Crystal record: MgYIr2Ga2 (P-3m1)

The starting structure is a calculated one from the Alexandria database (agm004752776).

How was it computed?
We optimised the atoms and lattice with plane-wave r2SCAN, keeping the symmetry. For comparison we relaxed it with the hybrid HSE06.

Computing times, on virtual CPUs of a shared AMD EPYC server
Method | k-points | One run
r2SCAN | 11×11×6 | 53 s on 1 CPU
r2SCAN+rVV10 | 11×11×6 | 38 s on 1 CPU
HSE06 | 9×9×5 | 52 s on 6 CPUs
One run is the wall time to compute the 6-atom cell from scratch, at fixed geometry with those k-points, plus any analysis of its bands, orbitals and charges, which differs between methods.

The plasma energy is the unscreened one, from the bands' slopes on the Fermi surface, which was sampled on a fine grid of its own, and not on the k-mesh. It is not the plasmon's energy, which is shifted by transitions between bands. Among metals that have been measured, Drude fits to optical data mostly come within 10% of such values for simple and noble metals. They are up to about 40% lower for transition metals and their compounds, and lower still for strongly correlated ones. The mean over directions is a root mean square, and can be far from the value in any one direction: here the values in the basal plane and along c differ by a factor of up to 2.2. Spin-orbit coupling can matter with Ir: in tests on metals with 5d elements, it lowered the plasma energy by 5% typically and 17% at most. The resistivity is only the part that phonons cause in a perfect, ordered crystal, by the Boltzmann equation with harmonic phonons and no thermal expansion. In tests, half of 74 compounds measured 1.1 to 2 times r2SCAN's value, or 1.2 to 2.1 times PBEsol's, in part from their defects. A quarter measured more, carbides often several times as much, and a few about a third less than was computed. Spin-orbit coupling is left out, and can matter with Ir: in tests with Ta, W, Re, Ir and Pt, leaving it out put the resistivity 4 to 36% low. The mean over directions is the inverse of the mean conductivity, and is near a polycrystal's value. HSE06 tends to make a metal's bands too wide and its moments too large, so a GGA is often nearer to measurement.

Where are the atoms?
{"space_group": "P-3m1 (No. 164)", "abc_angstrom": [4.316, 4.316, 6.547], "angles": [90, 90, 120], "sites": [["Mg", "1b", 0, 0, 0.5], ["Ga", "2d", 0.6667, 0.3333, 0.2807], ["Y", "1a", 0, 0, 0], ["Ir", "2d", 0.3333, 0.6667, 0.322]]}

What does the calculation predict?
Property | Method and value
Formation energy (eV/atom) | r2SCAN gives −0.734, HSE06 gives −0.772
Volume per atom (Å³) | r2SCAN gives 17.60, HSE06 gives 17.54
Resistivity from phonons at 300 K (mean over directions), in μΩ cm | r2SCAN gives 21.6
Drude plasma energy (mean over directions), in eV | r2SCAN gives 3.78

It has no band gap in r2SCAN. It has none in HSE06 either. PBEsol in a DFT program disagrees on the resistivity from phonons at 300 K (mean over directions), giving 28.1 μΩ cm.

What is known of its stability?
At 0 K, r2SCAN finds no imaginary vibration in a supercell of 192 atoms.